Trigonal Ru2AgCu5 from first principles

This crystal was modelled from Ru2NiCu5 (P3m1; itself made from Cu by substitution) by replacing Ni by Ag.

VASP relaxed the cell in r2SCAN, with PBE PAW potentials (Cu, Ru_pv, Ag), a 500 eV cutoff, Gaussian smearing of 0.1 eV. That geometry also served for the hybrid HSE06 (VASP). A copy was also relaxed with PBEsol (GPAW).

Computing times, on virtual CPUs of a shared Intel Xeon server
Method | k-points | One run
r2SCAN (VASP) | 16×16×2 | not given
r2SCAN (GPAW) | 16×16×2 | 3.1 min on 8 CPUs
PBEsol (GPAW) | 16×16×2 | 98 s on 8 CPUs
r2SCAN+rVV10 (VASP) | 16×16×2 | not given
HSE06 (VASP) | 14×14×2 | not given
One run is the wall time to compute the 8-atom cell from scratch, at fixed geometry with those k-points, plus any analysis of its bands, orbitals and charges, which differs between methods. HSE06 (VASP) takes its exact exchange from every second k-point along each axis.

HSE06 tends to make a metal's bands too wide and its moments too large, so a GGA is often nearer to measurement. The density of states is a broadened average over interpolated bands, and can be 20% or more from the value at the Fermi level itself. A review of the runs doubts the density of states, as the average over energy may be far from the value at the Fermi level itself, and can even change the other way.

{"space_group": "P3m1 (No. 156)", "abc_angstrom": [2.631, 2.631, 17.294], "angles": [90, 90, 120], "sites": [["Ag", "1b", 0.3333, 0.6667, 0.6951], ["Cu", "1a", 0, 0, 0.0606], ["Cu", "1a", 0, 0, 0.3097], ["Cu", "1b", 0.3333, 0.6667, 0.4275], ["Cu", "1a", 0, 0, 0.8273], ["Cu", "1b", 0.3333, 0.6667, 0.9434], ["Ru", "1b", 0.3333, 0.6667, 0.1852], ["Ru", "1a", 0, 0, 0.5512]]}

Formation energy (eV/atom): r2SCAN gives 0.245, PBEsol gives 0.240
Volume per atom (Å³): r2SCAN gives 12.96, PBEsol gives 12.76
Density of states at E_F (states/eV per atom): r2SCAN gives 0.75, HSE06 gives 0.42, PBEsol gives 0.82

It has no band gap in r2SCAN, and the states at the Fermi level are mainly Ru d and Cu d. It has none in HSE06 either. The hybrid HSE12 in the program VASP has no result, as it failed a test of convergence.

At 0 K, the machine-learned potential PET-OMat-S finds no imaginary vibration at the zone centre. In r2SCAN it is unstable against its elements.